Computed properties of Zr5AgIn4 (P4/mmm)

The starting structure is a calculated one from the Alexandria database (agm003643774).

r2SCAN: meta-GGA DFT (our DFT code), gave the structure
HSE06: hybrid DFT (our DFT code), at the r2SCAN geometry
PBEsol: plane-wave DFT (our DFT code), relaxed for itself
MACE-MPA-0: machine-learned potential, relaxed for itself

Computing times, on virtual CPUs of a shared AMD EPYC server
Method | k-points | One run
r2SCAN (our DFT code) | 10×10×2 | 69 s on 1 CPU
r2SCAN (VASP) | 10×10×2 | not given
PBEsol (our DFT code) | 10×10×2 | 45 s on 1 CPU
mBEEF (VASP) | 10×10×2 | not given
r2SCAN+rVV10 (our DFT code) | 10×10×2 | 44 s on 1 CPU
HSE06 (our DFT code) | 10×10×2 | 51 s on 8 CPUs
MACE-MPA-0 | n/a | under 1 s on 1 CPU
One run is the wall time to compute the 10-atom cell from scratch, at fixed geometry with those k-points, plus any analysis of its bands, orbitals and charges, which differs between methods.

HSE06 tends to make a metal's bands too wide and its moments too large, so a GGA is often nearer to measurement. The density of states is a broadened average over interpolated bands, and can be 20% or more from the value at the Fermi level itself.

data_Zr5AgIn4
_symmetry_space_group_name_H-M 'P4/mmm'
_symmetry_Int_Tables_number 123
_cell_length_a 3.138
_cell_length_b 3.138
_cell_length_c 21.804
_cell_angle_alpha 90
_cell_angle_beta 90
_cell_angle_gamma 90
loop_
_atom_site_label
_atom_site_fract_x
_atom_site_fract_y
_atom_site_fract_z
Zr1 0 0 0
Zr2 0 0 0.2052
Zr3 0 0 0.4073
Ag1 0.5 0.5 0.5
In1 0.5 0.5 0.1024
In2 0.5 0.5 0.3064

Property | r2SCAN | HSE06 | PBEsol | MACE-MPA-0
Formation energy (eV/atom) | −0.361 | n/a | −0.339 | −0.267
Volume per atom (Å³) | 21.48 | n/a | 20.79 | 21.74
Bulk modulus (GPa) | n/a | n/a | 107 | 98
Density of states at E_F (states/eV per atom) | 0.60 | 0.50 | 0.64 | n/a
Shear modulus (GPa) | n/a | n/a | 52 | 44
Debye temperature from elasticity (K) | n/a | n/a | 304 | 281
Highest phonon at Γ (cm⁻¹) | n/a | n/a | 194 | 164

It has no band gap in r2SCAN, and the states at the Fermi level are mainly Zr d. It has none in HSE06 either.

At 0 K, PBEsol finds no imaginary vibration at the zone centre.